Computed properties of TlCrOsO6 (P312)

The starting structure is a calculated one from the Alexandria database (agm005094299).

We optimised the atoms and lattice with plane-wave PBEsol in our DFT code, keeping the symmetry. For comparison we relaxed it with the machine-learned potential PET-OMat-S.

Computing times, on virtual CPUs of a shared AMD EPYC server
Method | k-points | One run
PBEsol (our DFT code) | 6×6×4 | 40 s on 1 CPU
r2SCAN (VASP) | 6×6×4 | not given
HISS (our DFT code) | 4×4×3 | 75 s on 2 CPUs
HSE06 (our DFT code) | 4×4×3 | 68 s on 2 CPUs
PET-OMat-S | n/a | under 1 s on 1 CPU
One run is the wall time to compute the 9-atom cell from scratch, at fixed geometry with those k-points, plus any analysis of its bands, orbitals and charges, which differs between methods. Semilocal runs correct the energies, forces and stresses of HISS (our DFT code) and HSE06 (our DFT code) for a coarse k-mesh, and a single run's time leaves them out.

Bulk TlCrOsO6 was computed with parallel spins. At its relaxed geometry under PBEsol, the lower of two antiparallel starts ends within 15 meV per magnetic atom, so the true order is left open.

data_TlCrOsO6
_symmetry_space_group_name_H-M 'P312'
_symmetry_Int_Tables_number 149
_cell_length_a 5.085
_cell_length_b 5.085
_cell_length_c 5.62
_cell_angle_alpha 90
_cell_angle_beta 90
_cell_angle_gamma 120
loop_
_atom_site_label
_atom_site_fract_x
_atom_site_fract_y
_atom_site_fract_z
O1 0.6117 0.0011 0.3141
Cr1 0.3333 0.6667 0.5
Os1 0.6667 0.3333 0.5
Tl1 0 0 0

Tl has 6 O at 2.65 Å; Cr has 6 O at 1.89 Å; Os has 6 O at 1.88 Å.

Property | Method and value
Formation energy (eV/atom) | PBEsol gives −1.257
Spin moment per atom (μB) | PBEsol gives 0.33
Volume per atom (Å³) | PBEsol gives 13.98, PET-OMat-S gives 14.98
Bulk modulus (GPa) | PBEsol gives 46, PET-OMat-S gives 36
Shear modulus (GPa) | PBEsol gives 28, PET-OMat-S gives 23
Debye temperature from elasticity (K) | PBEsol gives 271, PET-OMat-S gives 247

It has no band gap in PBEsol. It has none in HISS or HSE06 either. Local-orbital PBEsol in the program CP2K has no result, as it didn't converge within the allowed steps.

At 0 K, PBEsol finds no imaginary vibration at the zone centre.